Relaxed structures: In6PAs4Sb

A uniaxial stress strained In6PAs4Sb along [1-100]. Positive strain is tensile. Indices refer to the conventional cell of the ordered crystal (R3). The atoms and the rest of the lattice relaxed, so that the only stress is the imposed one.

In6PAs4Sb (R3), -1% uniaxial strain along [1-100], relaxed in PBE (Quantum ESPRESSO):
12
Lattice="-2.1725 3.8162 -7.2222 4.3445 0 -7.222 -2.1725 -3.8161 -7.2222" pbc="T T T"
Sb 0.002 0.017 -17.138
In 0 -0.002 -14.316
As -2.183 -1.329 -13.539
As 2.215 -1.274 -13.538
As -0.032 2.56 -13.539
In -2.099 -1.414 -10.854
In 2.254 -1.133 -10.853
In -0.157 2.55 -10.854
As -0.004 0.014 -10.002
In -0.001 -0.001 -7.319
P 0.002 0.013 -2.648
In 0 -0.002 -0.004

In6PAs4Sb (R3), -0.5% uniaxial strain along [1-100], relaxed in PBE (Quantum ESPRESSO):
12
Lattice="-2.1834 3.8089 -7.2166 4.3664 0 -7.2165 -2.1834 -3.8089 -7.2166" pbc="T T T"
Sb 0.001 0.008 -17.127
In 0 0 -14.304
As -2.193 -1.319 -13.529
As 2.225 -1.264 -13.529
As -0.032 2.562 -13.529
In -2.109 -1.412 -10.844
In 2.266 -1.133 -10.844
In -0.158 2.543 -10.844
As -0.002 0.007 -9.995
In 0 0 -7.311
P 0.001 0.006 -2.648
In 0 0 -0.003

In6PAs4Sb (R3), +0.5% uniaxial strain along [1-100], relaxed in PBE (Quantum ESPRESSO):
12
Lattice="-2.2051 3.7924 -7.2061 4.4106 0.0002 -7.2061 -2.2051 -3.7921 -7.206" pbc="T T T"
Sb -0.001 -0.008 -17.106
In 0 0.001 -14.282
As -2.214 -1.299 -13.512
As 2.246 -1.244 -13.512
As -0.031 2.565 -13.512
In -2.128 -1.403 -10.826
In 2.29 -1.129 -10.826
In -0.161 2.533 -10.826
As 0.002 -0.007 -9.982
In 0 0 -7.297
P -0.001 -0.006 -2.646
In 0 0 0

In6PAs4Sb (R3), +1% uniaxial strain along [1-100], relaxed in PBE (Quantum ESPRESSO):
12
Lattice="-2.216 3.7852 -7.2005 4.4326 0.0003 -7.2005 -2.216 -3.7846 -7.2001" pbc="T T T"
Sb -0.002 -0.017 -17.094
In 0 0.003 -14.27
As -2.225 -1.288 -13.502
As 2.257 -1.233 -13.503
As -0.031 2.568 -13.502
In -2.138 -1.4 -10.816
In 2.301 -1.129 -10.816
In -0.162 2.526 -10.816
As 0.004 -0.014 -9.975
In 0.001 0.001 -7.289
In -2.216 -3.783 -7.199
P -0.002 -0.013 -2.646

In6PAs4Sb (R3), +1% uniaxial strain along [1-100], other dimensions held, relaxed in PBE (Quantum ESPRESSO):
12
Lattice="-2.2162 3.8006 -7.2113 4.4324 0 -7.2113 -2.2162 -3.8006 -7.2113" pbc="T T T"
Sb -0.001 -0.012 -17.121
In -0.001 0.001 -14.292
As -2.225 -1.298 -13.523
As 2.256 -1.244 -13.524
As -0.031 2.572 -13.523
In -2.138 -1.405 -10.832
In 2.3 -1.133 -10.832
In -0.161 2.537 -10.832
As 0.003 -0.01 -9.989
In 0 0 -7.298
In -2.216 -3.8 -7.211
P -0.001 -0.009 -2.652
